Relaxed structures: Ga5As2Sb3

A uniaxial stress strained Ga5As2Sb3 along [0001]. Positive strain is tensile. Indices refer to the conventional cell of the ordered crystal (R3m). On the cubic axes of the simpler crystal in which As and Sb aren't told apart, [0001] is of the type <111>. The atoms and the rest of the lattice relaxed, so that the only stress is the imposed one.

Ga5As2Sb3 (R3m), relaxed in r2SCAN+D3(BJ) (VASP):
{"group": "R3m", "cell": {"a": 4.194, "c": 51.272}, "sites": [["As", "3a", 0, 0, 0.5522], ["As", "3a", 0, 0, 0.9478], ["Ga", "3a", 0, 0, 0.2044], ["Ga", "3a", 0, 0, 0.3985], ["Ga", "3a", 0, 0, 0.6], ["Ga", "3a", 0, 0, 0.8014], ["Ga", "3a", 0, 0, 0.9956], ["Sb", "3a", 0, 0, 0.1529], ["Sb", "3a", 0, 0, 0.3472], ["Sb", "3a", 0, 0, 0.7501]]}

Ga5As2Sb3 (R3m), -3% uniaxial strain along [0001], relaxed in PBE (VASP):
{"group": "R3m", "cell": {"a": 4.299, "c": 50.626}, "sites": [["As", "3a", 0, 0, 0.5517], ["As", "3a", 0, 0, 0.9473], ["Ga", "3a", 0, 0, 0.205], ["Ga", "3a", 0, 0, 0.3988], ["Ga", "3a", 0, 0, 0.6004], ["Ga", "3a", 0, 0, 0.8018], ["Ga", "3a", 0, 0, 0.9958], ["Sb", "3a", 0, 0, 0.1526], ["Sb", "3a", 0, 0, 0.3468], ["Sb", "3a", 0, 0, 0.7497]]}

Ga5As2Sb3 (R3m), -3% uniaxial strain along [0001], relaxed in r2SCAN+D3(BJ) (VASP):
{"group": "R3m", "cell": {"a": 4.22, "c": 49.736}, "sites": [["As", "3a", 0, 0, 0.5517], ["As", "3a", 0, 0, 0.9472], ["Ga", "3a", 0, 0, 0.2052], ["Ga", "3a", 0, 0, 0.3987], ["Ga", "3a", 0, 0, 0.6003], ["Ga", "3a", 0, 0, 0.8019], ["Ga", "3a", 0, 0, 0.9957], ["Sb", "3a", 0, 0, 0.1528], ["Sb", "3a", 0, 0, 0.3467], ["Sb", "3a", 0, 0, 0.7498]]}

Ga5As2Sb3 (R3m), -1.5% uniaxial strain along [0001], relaxed in PBE (VASP):
{"group": "R3m", "cell": {"a": 4.285, "c": 51.409}, "sites": [["As", "3a", 0, 0, 0.5519], ["As", "3a", 0, 0, 0.9476], ["Ga", "3a", 0, 0, 0.2048], ["Ga", "3a", 0, 0, 0.3986], ["Ga", "3a", 0, 0, 0.6003], ["Ga", "3a", 0, 0, 0.8016], ["Ga", "3a", 0, 0, 0.9956], ["Sb", "3a", 0, 0, 0.1528], ["Sb", "3a", 0, 0, 0.347], ["Sb", "3a", 0, 0, 0.7499]]}

Ga5As2Sb3 (R3m), -1.5% uniaxial strain along [0001], relaxed in r2SCAN+D3(BJ) (VASP):
{"group": "R3m", "cell": {"a": 4.206, "c": 50.505}, "sites": [["As", "3a", 0, 0, 0.5519], ["As", "3a", 0, 0, 0.9475], ["Ga", "3a", 0, 0, 0.2047], ["Ga", "3a", 0, 0, 0.3986], ["Ga", "3a", 0, 0, 0.6001], ["Ga", "3a", 0, 0, 0.8016], ["Ga", "3a", 0, 0, 0.9956], ["Sb", "3a", 0, 0, 0.1528], ["Sb", "3a", 0, 0, 0.347], ["Sb", "3a", 0, 0, 0.75]]}

Ga5As2Sb3 (R3m), +1.5% uniaxial strain along [0001], relaxed in PBE (VASP):
{"group": "R3m", "cell": {"a": 4.261, "c": 52.975}, "sites": [["As", "3a", 0, 0, 0.0521], ["As", "3a", 0, 0, 0.4477], ["Ga", "3a", 0, 0, 0.0048], ["Ga", "3a", 0, 0, 0.1987], ["Ga", "3a", 0, 0, 0.4], ["Ga", "3a", 0, 0, 0.6018], ["Ga", "3a", 0, 0, 0.7954], ["Sb", "3a", 0, 0, 0.2498], ["Sb", "3a", 0, 0, 0.6528], ["Sb", "3a", 0, 0, 0.8469]]}

Ga5As2Sb3 (R3m), +1.5% uniaxial strain along [0001], relaxed in r2SCAN+D3(BJ) (VASP):
{"group": "R3m", "cell": {"a": 4.181, "c": 52.044}, "sites": [["As", "3a", 0, 0, 0.052], ["As", "3a", 0, 0, 0.4476], ["Ga", "3a", 0, 0, 0.0047], ["Ga", "3a", 0, 0, 0.1988], ["Ga", "3a", 0, 0, 0.4], ["Ga", "3a", 0, 0, 0.6018], ["Ga", "3a", 0, 0, 0.7956], ["Sb", "3a", 0, 0, 0.2498], ["Sb", "3a", 0, 0, 0.6527], ["Sb", "3a", 0, 0, 0.8469]]}

Ga5As2Sb3 (R3m), +3% uniaxial strain along [0001], relaxed in PBE (VASP):
{"group": "R3m", "cell": {"a": 4.251, "c": 53.758}, "sites": [["As", "3a", 0, 0, 0.0519], ["As", "3a", 0, 0, 0.4475], ["Ga", "3a", 0, 0, 0.0049], ["Ga", "3a", 0, 0, 0.1989], ["Ga", "3a", 0, 0, 0.4001], ["Ga", "3a", 0, 0, 0.602], ["Ga", "3a", 0, 0, 0.7955], ["Sb", "3a", 0, 0, 0.2497], ["Sb", "3a", 0, 0, 0.6526], ["Sb", "3a", 0, 0, 0.8468]]}

Ga5As2Sb3 (R3m), +3% uniaxial strain along [0001], relaxed in r2SCAN+D3(BJ) (VASP):
{"group": "R3m", "cell": {"a": 4.171, "c": 52.813}, "sites": [["As", "3a", 0, 0, 0.0518], ["As", "3a", 0, 0, 0.4474], ["Ga", "3a", 0, 0, 0.0048], ["Ga", "3a", 0, 0, 0.199], ["Ga", "3a", 0, 0, 0.4001], ["Ga", "3a", 0, 0, 0.602], ["Ga", "3a", 0, 0, 0.7957], ["Sb", "3a", 0, 0, 0.2497], ["Sb", "3a", 0, 0, 0.6526], ["Sb", "3a", 0, 0, 0.8468]]}

Ga5As2Sb3 (R3m), +3% uniaxial strain along [0001], other dimensions held, relaxed in PBE (VASP):
{"group": "R3m", "cell": {"a": 4.272, "c": 53.758}, "sites": [["As", "3a", 0, 0, 0.0519], ["As", "3a", 0, 0, 0.4475], ["Ga", "3a", 0, 0, 0.0049], ["Ga", "3a", 0, 0, 0.1988], ["Ga", "3a", 0, 0, 0.4001], ["Ga", "3a", 0, 0, 0.6019], ["Ga", "3a", 0, 0, 0.7955], ["Sb", "3a", 0, 0, 0.2498], ["Sb", "3a", 0, 0, 0.6527], ["Sb", "3a", 0, 0, 0.8469]]}

Ga5As2Sb3 (R3m), +3% uniaxial strain along [0001], other dimensions held, relaxed in r2SCAN+D3(BJ) (VASP):
{"group": "R3m", "cell": {"a": 4.194, "c": 52.813}, "sites": [["As", "3a", 0, 0, 0.5526], ["As", "3a", 0, 0, 0.9482], ["Ga", "3a", 0, 0, 0.2043], ["Ga", "3a", 0, 0, 0.3981], ["Ga", "3a", 0, 0, 0.5999], ["Ga", "3a", 0, 0, 0.8011], ["Ga", "3a", 0, 0, 0.9952], ["Sb", "3a", 0, 0, 0.1531], ["Sb", "3a", 0, 0, 0.3473], ["Sb", "3a", 0, 0, 0.7502]]}
